Relaxed structures: HfZr4N5

Films of HfZr4N5 with (010) faces were cut to different thicknesses. Each has the bulk's composition, and bare surfaces. The in-plane lattice was held at the bulk's, and all atoms relaxed.

The (010) surface of HfZr4N5 (Immm), 4.5 Å film, relaxed in PBEsol (Quantum ESPRESSO):
20
Lattice="16.0804 0 0 0 3.2074 0 0 0 15.2693" pbc="T T F"
N 3.231 1.604 6.446
N 12.849 1.604 6.446
Zr 1.635 0 6.543
Zr 14.445 0 6.543
N 0 1.604 6.509
N 6.479 1.604 6.516
N 9.602 1.604 6.516
Zr 4.83 0 6.591
Hf 8.04 0 6.618
Zr 11.251 0 6.591
Hf 0 1.604 8.651
Zr 3.21 1.604 8.678
Zr 6.405 1.604 8.726
Zr 9.675 1.604 8.726
Zr 12.87 1.604 8.678
N 1.561 0 8.753
N 4.809 0 8.824
N 8.04 0 8.76
N 11.271 0 8.824
N 14.519 0 8.753

The (010) surface of HfZr4N5 (Immm), 6.8 Å film, relaxed in PBEsol (Quantum ESPRESSO):
30
Lattice="16.0804 0 0 0 3.2074 0 0 0 17.5386" pbc="T T F"
N 3.224 1.604 6.406
N 6.479 1.604 6.415
N 9.602 1.604 6.415
N 12.856 1.604 6.406
N 0 1.604 6.456
Zr 1.62 0 6.626
Zr 4.831 0 6.626
Hf 8.04 0 6.646
Zr 11.25 0 6.626
Zr 14.46 0 6.626
N 1.568 0 8.769
N 4.819 0 8.769
N 8.04 0 8.769
N 11.261 0 8.769
N 14.513 0 8.769
Hf 0 1.604 8.769
Zr 3.214 1.604 8.769
Zr 6.416 1.604 8.769
Zr 9.665 1.604 8.769
Zr 12.866 1.604 8.769
Zr 1.62 0 10.913
Zr 4.831 0 10.913
Hf 8.04 0 10.893
Zr 11.25 0 10.913
Zr 14.46 0 10.913
N 0 1.604 11.083
N 3.224 1.604 11.133
N 6.479 1.604 11.124
N 9.602 1.604 11.124
N 12.856 1.604 11.133

The (010) surface of HfZr4N5 (Immm), 9.1 Å film, relaxed in PBEsol (Quantum ESPRESSO):
40
Lattice="16.0804 0 0 0 3.2074 0 0 0 19.8079" pbc="T T F"
N 3.227 1.604 6.435
N 12.853 1.604 6.435
N 0 1.604 6.487
N 6.481 1.604 6.472
N 9.599 1.604 6.472
Zr 1.622 0 6.591
Zr 4.828 0 6.605
Hf 8.04 0 6.649
Zr 11.252 0 6.605
Zr 14.458 0 6.591
N 1.563 0 8.718
N 4.82 0 8.741
N 11.261 0 8.741
N 14.518 0 8.718
N 8.04 0 8.754
Hf 0 1.604 8.789
Zr 3.214 1.604 8.785
Zr 6.414 1.604 8.814
Zr 9.666 1.604 8.814
Zr 12.867 1.604 8.785
Zr 1.626 0 10.994
Zr 4.827 0 11.023
Hf 8.04 0 11.019
Zr 11.254 0 11.023
Zr 14.454 0 10.994
N 0 1.604 11.054
N 3.22 1.604 11.067
N 6.477 1.604 11.09
N 9.603 1.604 11.09
N 12.86 1.604 11.067
Hf 0 1.604 13.158
Zr 3.212 1.604 13.202
Zr 6.418 1.604 13.217
Zr 9.662 1.604 13.217
Zr 12.868 1.604 13.202
N 1.559 0 13.336
N 8.04 0 13.321
N 14.522 0 13.336
N 4.813 0 13.373
N 11.267 0 13.373
